Relaxed structures: MoCo

The outermost plane of Co on both faces of a (101) film of MoCo was replaced by Ni, Rh or Ir. The film has 8 atoms in its cell. They relaxed, at the in-plane lattice that an earlier step gave it.

A (101) film of MoCo, about 8 Å thick ({111} on the underlying cubic axes), relaxed in PBEsol (our DFT code):
8
Lattice="4.4948 0 0 0 2.6151 0 0 0 19.3808" pbc="T T F"
Co 2.999 0 6.584
Mo 0.783 1.308 6.569
Co 1.414 0 8.629
Mo 3.67 1.308 8.585
Co 4.463 0 10.752
Mo 2.207 1.308 10.795
Co 2.878 0 12.797
Mo 0.599 1.308 12.812

A (101) film of MoCo, about 8 Å thick ({111} on the underlying cubic axes), relaxed in PBE (CP2K):
8
Lattice="4.4948 0 0 0 2.6151 0 0 0 19.3808" pbc="T T F"
Co 3.006 0 6.518
Mo 0.782 1.308 6.499
Co 1.421 0 8.612
Mo 3.677 1.308 8.57
Co 4.457 0 10.769
Mo 2.201 1.308 10.811
Co 2.871 0 12.863
Mo 0.601 1.308 12.882

A (101) film of MoCo, about 8 Å thick ({111} on the underlying cubic axes), with Ni for the outermost Co, relaxed in PBEsol (our DFT code):
8
Lattice="4.4948 0 0 0 2.6151 0 0 0 19.2498" pbc="T T F"
Ni 3.011 0 6.457
Mo 0.777 1.308 6.515
Mo 3.684 1.308 8.517
Co 1.414 0 8.584
Co 4.463 0 10.666
Mo 2.193 1.308 10.733
Mo 0.606 1.308 12.735
Ni 2.867 0 12.793

A (101) film of MoCo, about 8 Å thick ({111} on the underlying cubic axes), with Ni for the outermost Co, relaxed in PBE (CP2K):
8
Lattice="4.4948 0 0 0 2.6151 0 0 0 19.2498" pbc="T T F"
Ni 3.023 0 6.376
Mo 0.786 1.308 6.457
Mo 3.684 1.308 8.494
Co 1.417 0 8.573
Co 4.461 0 10.676
Mo 2.193 1.308 10.755
Mo 0.597 1.308 12.792
Ni 2.854 0 12.874

A (101) film of MoCo, about 8 Å thick ({111} on the underlying cubic axes), with Rh for the outermost Co, relaxed in PBEsol (our DFT code):
8
Lattice="4.4948 0 0 0 2.6151 0 0 0 19.2498" pbc="T T F"
Rh 2.978 0 6.385
Mo 0.734 1.308 6.478
Co 1.412 0 8.542
Mo 3.718 1.308 8.554
Co 4.465 0 10.708
Mo 2.16 1.308 10.696
Mo 0.649 1.308 12.772
Rh 2.899 0 12.864

A (101) film of MoCo, about 8 Å thick ({111} on the underlying cubic axes), with Rh for the outermost Co, relaxed in PBE (CP2K):
8
Lattice="4.4948 0 0 0 2.6151 0 0 0 19.2498" pbc="T T F"
Rh 3.044 0 6.244
Mo 0.793 1.308 6.444
Mo 3.686 1.308 8.51
Co 1.403 0 8.562
Co 4.474 0 10.688
Mo 2.192 1.308 10.74
Mo 0.59 1.308 12.806
Rh 2.834 0 13.005

A (101) film of MoCo, about 8 Å thick ({111} on the underlying cubic axes), with Ir for the outermost Co, relaxed in PBEsol (our DFT code):
8
Lattice="4.4948 0 0 0 2.6151 0 0 0 19.2498" pbc="T T F"
Ir 2.982 0 6.4
Mo 0.733 1.308 6.434
Co 1.419 0 8.536
Mo 3.722 1.308 8.557
Co 4.458 0 10.714
Mo 2.155 1.308 10.693
Ir 2.896 0 12.849
Mo 0.649 1.308 12.816

A (101) film of MoCo, about 8 Å thick ({111} on the underlying cubic axes), with Ir for the outermost Co, relaxed in PBE (CP2K):
8
Lattice="4.4948 0 0 0 2.6151 0 0 0 19.2498" pbc="T T F"
Ir 2.99 0 6.345
Mo 0.74 1.308 6.359
Co 1.425 0 8.524
Mo 3.717 1.308 8.538
Co 4.452 0 10.726
Mo 2.16 1.308 10.712
Ir 2.887 0 12.904
Mo 0.643 1.308 12.891
